Crystal record: GdNi5As3 (Cmcm)

The starting structure is that of SrNi5P3 (Cmcm), with Sr replaced by Gd, and P replaced by As.

VASP relaxed the atoms and the lattice in PBE+U, with PBE PAW potentials (Ni_pv, As, Gd), a 520 eV cutoff, Gaussian smearing of 0.1 eV, U = 6 eV on Gd f and 8×8×2 k-points along the computed cell's own vectors. The spins are collinear and spin–orbit coupling is left out, so no moment has an orbital part. An atom's moment is the part within a sphere round it, so the atoms' moments needn't add up to the cell's. In a test, a search of spin orders like the one below ended with antiparallel spins for three in four known antiferromagnets, and with parallel ones for seven in eight ferromagnets.

Computing times, on virtual CPUs of a shared Intel Xeon server
Method | k-points | Work | Runs | Total CPU time
PBE+U (VASP) | 8×8×2 | 1 cell of 18 atoms, relaxed | 12 | 42 h
A total includes any relaxation, mostly from another method's geometry, and further runs for band edges, spin states, other properties or references, whose cells and meshes can differ.

The PBE+U formation energy is against the pure elements, each relaxed by the same method, and has no fitted corrections. In a test on known compounds, such values lay typically 0.05 eV per atom from measured enthalpies, and over 0.18 in one case of ten. It doesn't show whether the crystal is stable against other compounds.

Net spin moment of the 18-atom cell: PBE+U gives 0.00 μB
Formation energy: PBE+U gives −0.530 eV/atom
Volume: PBE+U gives 14.72 Å³ per atom

In PBE+U the state given has antiparallel spins that cancel, and no gap or one of under 0.1 eV. Its spins started with sizes of 7 μB on Gd. The crystal was first relaxed from a start with the spin of Gd opposed to those of the 3d metals, and two other patterns of signs were then tried at that geometry. The lower lay 1 meV per atom of Gd below the first state, so it was relaxed in its turn and is the one given. The first had parallel spins, with a net moment of 14.86 μB for this cell. So small a difference leaves the true order open. The relaxation kept the symmetry of the atoms and their starting spins. Any distortions of under 0.02 Å were then averaged out.

The crystal is orthorhombic (Cmcm). Its 18-atom cell in JSON:
{"lattice_angstrom": [[1.8512, -6.0857, 0.0], [1.8512, 6.0857, 0.0], [0.0, 0.0, 11.7602]], "species": ["Ni", "Ni", "Ni", "Ni", "Ni", "Ni", "Ni", "Ni", "Ni", "Ni", "As", "As", "As", "As", "As", "As", "Gd", "Gd"], "fractional": [[0.4512, 0.5488, 0.3551], [0.4512, 0.5488, 0.1449], [0.8046, 0.1954, 0.0687], [0.1954, 0.8046, 0.9313], [0.1954, 0.8046, 0.5687], [0.8046, 0.1954, 0.4313], [0.0, 0.0, 0.5], [0.0, 0.0, 0.0], [0.5488, 0.4512, 0.8551], [0.5488, 0.4512, 0.6449], [0.8829, 0.1171, 0.25], [0.1171, 0.8829, 0.75], [0.3797, 0.6203, 0.9543], [0.6203, 0.3797, 0.0457], [0.6203, 0.3797, 0.4543], [0.3797, 0.6203, 0.5457], [0.1568, 0.8432, 0.25], [0.8432, 0.1568, 0.75]]}

Spin moments in μB, in the same order of atoms:
PBE+U: 0.02 0.02 0.02 −0.02 −0.02 0.02 0.00 0.00 −0.02 −0.02 −0.01 0.01 0.01 −0.01 −0.01 0.01 6.94 −6.94